Monoclinic FeCoAs2O8 from first principles

The starting structure is that of FeSbO4 (Imm2), with the Fe on one of its sites replaced by Co, and Sb replaced by As.

VASP relaxed the atoms and the lattice in PBE+U, with PBE PAW potentials (O, Fe_pv, Co, As), a 520 eV cutoff, Gaussian smearing of 0.05 eV, U = 5.3 eV on Fe d, U = 3.32 eV on Co d and 5×5×3 k-points along the computed cell's own vectors. r2SCAN was run once at that geometry, with no U, from the same starting spins. The spins are collinear and spin–orbit coupling is left out, so no moment has an orbital part. An atom's moment is the part within a sphere round it, so the atoms' moments needn't add up to the cell's. In a test, such moments on V to Ni lay typically 0.2 to 0.4 μB from measured ordered moments. In a test, a search of spin orders like the one below ended with antiparallel spins for three in four known antiferromagnets, and with parallel ones for seven in eight ferromagnets.

Computing times, on virtual CPUs of a shared Intel Xeon server
Method | k-points | Work | Runs | Total CPU time
PBE+U (VASP) | 5×5×3 | 1 cell of 24 atoms, relaxed | 24 | 5.4 h
r2SCAN (VASP) | 5×5×3 | 1 cell of 24 atoms, fixed geometry | 1 | 88 min
A total includes any relaxation, mostly from another method's geometry, and further runs for band edges, spin states, other properties or references, whose cells and meshes can differ.

The relaxed crystal lies within 0.1 Å of the higher symmetry Imm2. In a test of crystals so near a higher symmetry, about one in twenty had stopped over 1 meV per atom short of its minimum. The PBE+U formation energy is against the pure elements, each relaxed by the same method but with no U on Fe or Co. It includes the fitted corrections of Wang et al. (2021) that the Materials Project uses: −0.687 eV for each O, −2.256 eV for each Fe and −1.638 eV for each Co. In a test on known compounds, such values lay typically 0.05 eV per atom from measured enthalpies, and over 0.18 in one case of ten. It doesn't show whether the crystal is stable against other compounds.

The crystal is monoclinic (C2). Its 24-atom cell in POSCAR format:
FeCoAs2O8
1.0
-3.1486 3.1836 2.9318
3.1486 -3.1836 2.9318
6.3147 6.3846 0
O Fe Co As
16 2 2 4
Direct
0.3861 0.083 0.3471
0.9195 0.6126 0.3454
0.8966 0.0863 0.4071
0.4132 0.6018 0.4066
0.5863 0.3966 0.0929
0.1018 0.9132 0.0934
0.583 0.8861 0.1529
0.1126 0.4195 0.1546
0.8861 0.583 0.8471
0.4195 0.1126 0.8454
0.3966 0.5863 0.9071
0.9132 0.1018 0.9066
0.0863 0.8966 0.5929
0.6018 0.4132 0.5934
0.083 0.3861 0.6529
0.6126 0.9195 0.6546
0.7458 0.2458 0.25
0.2458 0.7458 0.75
0.7379 0.7379 0
0.2379 0.2379 0.5
0.2585 0.2585 0
0.2586 0.7586 0.25
0.7585 0.7585 0.5
0.7586 0.2586 0.75

Spin moments in μB, in the same order of atoms:
PBE+U: 0.07 0.07 0.05 0.01 0.05 0.01 0.07 0.07 −0.07 −0.07 −0.05 −0.01 −0.05 −0.01 −0.07 −0.07 4.29 −4.29 0.00 0.00 0.00 0.01 0.00 −0.01
r2SCAN: 0.09 0.08 0.07 0.01 0.07 0.01 0.09 0.08 −0.09 −0.08 −0.07 −0.01 −0.07 −0.01 −0.09 −0.08 4.10 −4.10 0.00 0.00 0.00 0.02 0.00 −0.02

Net spin moment of the 24-atom cell: PBE+U gives 0.00 μB, r2SCAN gives 0.00 μB
Formation energy: PBE+U gives −1.547 eV/atom
Volume: PBE+U gives 9.82 Å³ per atom

In PBE+U the state given has antiparallel spins that cancel, and a gap at the computed k-points. Its spins started with sizes of 5 μB on Fe. The cell was doubled to hold this order. The crystal was first relaxed from a start with parallel spins, and two other patterns of signs were then tried at that geometry. The lower lay 22 meV per atom of Fe below the first state, so it was relaxed in its turn and is the one given. The first had parallel spins, with a net moment of 10.01 μB for this cell. An order that wasn't tried may lie lower. The same was done from high starting moments on Co, which ended 1 meV per atom higher, with up to 3.1 μB on Co. The relaxation kept the symmetry of the atoms and their starting spins. Any distortions of under 0.02 Å were then averaged out. The crystal started in the space group Imm2 and ended in C2. That change may belong to this one state at 0 K, and need not be seen in a sample.